Relaxed structures: BiScSeTe2

A uniaxial stress strained a sheet of BiScSeTe2 along a shortest lattice vector. Positive strain is tensile. The atoms and the rest of the lattice relaxed, so that the only stress is the imposed one.

A sheet of BiScSeTe2, +1.2% uniaxial strain along a shortest lattice vector, relaxed in PBEsol (GPAW):
10
Lattice="4.1311 0 0 0 7.1716 0 0 0 20.202" pbc="T T F"
Te 0 2.105 6.596
Te 2.066 6.191 6.78
Bi 2.066 3.586 8.115
Sc 0 7.107 8.554
Se 2.066 1.196 10.101
Se 0 4.782 10.101
Sc 0 2.456 11.648
Bi 2.066 5.977 12.087
Te 2.066 3.373 13.422
Te 0 0.286 13.606

A sheet of BiScSeTe2, +2.4% uniaxial strain along a shortest lattice vector, relaxed in PBEsol (GPAW):
10
Lattice="4.1801 0 0 0 7.1537 0 0 0 20.202" pbc="T T F"
Te 0 2.121 6.614
Te 2.09 6.191 6.794
Bi 2.09 3.585 8.128
Sc 0 7.096 8.554
Se 2.09 1.193 10.101
Se 0 4.77 10.101
Sc 0 2.444 11.648
Bi 2.09 5.954 12.074
Te 2.09 3.349 13.408
Te 0 0.265 13.588

A sheet of BiScSeTe2, +4.8% uniaxial strain along a shortest lattice vector, relaxed in PBEsol (GPAW):
10
Lattice="4.2781 0 0 0 7.1141 0 0 0 20.202" pbc="T T F"
Te 0 2.146 6.647
Te 2.139 6.188 6.821
Bi 2.139 3.578 8.149
Sc 0 7.066 8.554
Se 2.139 1.186 10.101
Se 0 4.743 10.101
Sc 0 2.421 11.648
Bi 2.139 5.909 12.053
Te 2.139 3.298 13.381
Te 0 0.226 13.555

A sheet of BiScSeTe2, +4.8% uniaxial strain along a shortest lattice vector, other dimensions held, relaxed in PBEsol (GPAW):
10
Lattice="4.2781 0 0 0 7.1912 0 0 0 20.202" pbc="T T F"
Te 0 2.155 6.671
Te 2.139 6.235 6.844
Bi 2.139 3.608 8.159
Sc 0 7.134 8.566
Se 2.139 1.199 10.101
Se 0 4.795 10.101
Sc 0 2.455 11.636
Bi 2.139 5.981 12.043
Te 2.139 3.354 13.358
Te 0 0.244 13.531
